Relaxed structures: NbPtSi

In NbPtSi, one Nb atom in 8 was replaced by Hf or Ta. All runs used one cell of 24 atoms, in which the atoms and the lattice relaxed.

NbPtSi (Pnma), relaxed in vdW-DF2 (VASP):
{"group": "Pnma", "cell": {"a": 6.64, "b": 3.926, "c": 7.593}, "sites": [["Nb", "4c", 0.0257, 0.25, 0.1621], ["Pt", "4c", 0.1545, 0.25, 0.5685], ["Si", "4c", 0.2304, 0.75, 0.3749]]}

Hf substituting for Nb in NbPtSi (Pnma), 1 in 8, relaxed in r2SCAN (VASP):
24
Lattice="-6.4697 3.8313 -0.0067 6.4697 3.8313 0.0067 -0.0078 -3.8313 -7.3947" pbc="T T T"
Pt -2.282 0.958 -6.925
Pt 4.217 0.958 -6.93
Si 1.73 0.958 -6.472
Si -4.738 0.958 -6.438
Nb -0.175 -0.966 -6.17
Nb -0.175 2.882 -6.17
Nb 3.048 2.841 -4.938
Nb -3.422 2.906 -4.945
Si -1.506 0.958 -4.671
Si 4.976 0.958 -4.624
Pt 0.951 0.958 -4.188
Pt 0.979 4.789 -4.146
Pt -0.996 -0.942 -3.208
Pt -0.996 2.858 -3.208
Si 1.476 2.849 -2.777
Si -4.993 2.898 -2.783
Nb 3.398 0.958 -2.48
Hf -3.067 0.958 -2.436
Nb 0.199 0.958 -1.197
Nb 0.161 4.789 -1.223
Si -1.709 2.892 -0.912
Si 4.761 2.855 -0.905
Pt -4.201 2.873 -0.497
Pt 2.269 2.874 -0.491

Hf substituting for Nb in NbPtSi (Pnma), 1 in 8, relaxed in PBEsol (VASP):
24
Lattice="-6.4114 3.8248 -0.0077 6.4114 3.8248 0.0077 -0.0089 -3.8248 -7.3655" pbc="T T T"
Pt -2.259 0.956 -6.908
Pt 4.172 0.956 -6.898
Si 1.698 0.956 -6.452
Si -4.711 0.956 -6.417
Nb -0.179 -0.965 -6.129
Nb -0.179 2.877 -6.129
Nb -3.392 2.886 -4.938
Nb 3.019 2.852 -4.93
Si -1.497 0.956 -4.653
Si 4.91 0.956 -4.599
Pt 0.953 0.956 -4.169
Pt 0.96 4.781 -4.127
Pt -0.984 -0.941 -3.204
Pt -0.984 2.854 -3.204
Si 1.475 2.845 -2.765
Si -4.937 2.893 -2.773
Hf -3.036 0.956 -2.419
Nb 3.371 0.956 -2.45
Nb 0.197 0.956 -1.208
Nb 0.163 4.781 -1.238
Si -1.682 2.883 -0.909
Si 4.729 2.854 -0.901
Pt -4.163 2.871 -0.486
Pt 2.248 2.867 -0.478

Hf substituting for Nb in NbPtSi (Pnma), 1 in 8, relaxed in vdW-DF2 (VASP):
24
Lattice="-6.6403 3.94 -0.0066 6.6403 3.94 0.0066 -0.0076 -3.94 -7.6036" pbc="T T T"
Pt -2.322 0.985 -7.099
Pt 4.34 0.985 -7.118
Si 1.758 0.985 -6.666
Si -4.863 0.985 -6.62
Nb -0.176 -1.005 -6.353
Nb -0.176 2.975 -6.353
Nb 3.135 2.915 -5.072
Nb -3.505 2.995 -5.079
Si -1.554 0.985 -4.796
Si 5.108 0.985 -4.751
Pt 0.989 0.985 -4.331
Pt 1.034 4.925 -4.269
Pt -1.043 -0.966 -3.278
Pt -1.043 2.936 -3.278
Si 1.522 2.924 -2.866
Si -5.118 2.986 -2.872
Nb 3.482 0.985 -2.568
Hf -3.149 0.985 -2.504
Nb 0.21 0.985 -1.216
Nb 0.155 4.925 -1.249
Si 4.893 2.933 -0.922
Si -1.747 2.977 -0.929
Pt -4.33 2.95 -0.532
Pt 2.31 2.96 -0.525

Ta substituting for Nb in NbPtSi (Pnma), 1 in 8, relaxed in r2SCAN (VASP):
24
Lattice="-6.4606 3.8169 -0.0008 6.4606 3.8169 0.0008 -0.0009 -3.8169 -7.3863" pbc="T T T"
Pt -2.25 0.954 -6.904
Pt 4.201 0.954 -6.9
Si -4.714 0.954 -6.454
Si 1.738 0.954 -6.45
Nb -0.172 -0.961 -6.177
Nb -0.172 2.87 -6.177
Nb -3.403 2.85 -4.899
Nb 3.058 2.875 -4.899
Si -1.476 0.954 -4.638
Si 4.968 0.954 -4.622
Pt 0.985 0.954 -4.18
Pt 0.971 4.771 -4.174
Pt -0.984 -0.944 -3.201
Pt -0.984 2.853 -3.201
Si -4.976 2.864 -2.763
Si 1.485 2.862 -2.762
Ta -3.06 0.954 -2.491
Nb 3.405 0.954 -2.481
Nb 0.177 0.954 -1.204
Nb 0.168 4.771 -1.212
Si -1.742 2.862 -0.929
Si 4.719 2.864 -0.928
Pt -4.206 2.853 -0.495
Pt 2.254 2.872 -0.494

Ta substituting for Nb in NbPtSi (Pnma), 1 in 8, relaxed in PBEsol (VASP):
24
Lattice="-6.3987 3.8138 -0.0009 6.3987 3.8138 0.0009 -0.0011 -3.8138 -7.3562" pbc="T T T"
Pt -2.23 0.953 -6.882
Pt 4.161 0.953 -6.877
Si -4.682 0.953 -6.431
Si 1.708 0.953 -6.428
Nb -0.173 -0.96 -6.135
Nb -0.173 2.867 -6.135
Nb -3.372 2.849 -4.896
Nb 3.027 2.872 -4.895
Si -1.474 0.953 -4.618
Si 4.908 0.953 -4.6
Pt 0.976 0.953 -4.159
Pt 0.964 4.767 -4.152
Pt -0.976 -0.944 -3.194
Pt -0.976 2.851 -3.194
Si -4.918 2.862 -2.754
Si 1.481 2.858 -2.753
Ta -3.028 0.953 -2.466
Nb 3.374 0.953 -2.455
Nb 0.178 0.953 -1.216
Nb 0.169 4.767 -1.224
Si -1.711 2.86 -0.921
Si 4.688 2.861 -0.92
Pt -4.166 2.852 -0.486
Pt 2.233 2.869 -0.485

Ta substituting for Nb in NbPtSi (Pnma), 1 in 8, relaxed in vdW-DF2 (VASP):
24
Lattice="-6.6358 3.9223 -0.0013 6.6358 3.9223 0.0013 -0.0016 -3.9223 -7.5987" pbc="T T T"
Pt -2.292 0.981 -7.083
Pt 4.335 0.981 -7.073
Si -4.844 0.981 -6.649
Si 1.783 0.981 -6.646
Nb -0.17 -0.987 -6.368
Nb -0.17 2.948 -6.368
Nb -3.487 2.924 -5.027
Nb 3.149 2.959 -5.025
Si -1.514 0.981 -4.766
Si 5.098 0.981 -4.743
Pt 1.037 0.981 -4.323
Pt 1.013 4.903 -4.316
Pt -1.034 -0.967 -3.27
Pt -1.034 2.928 -3.27
Si -5.11 2.943 -2.852
Si 1.526 2.941 -2.851
Ta -3.154 0.981 -2.584
Nb 3.491 0.981 -2.563
Nb 0.177 0.981 -1.224
Nb 0.163 4.903 -1.235
Si -1.787 2.939 -0.945
Si 4.848 2.945 -0.944
Pt -4.34 2.93 -0.532
Pt 2.296 2.953 -0.531
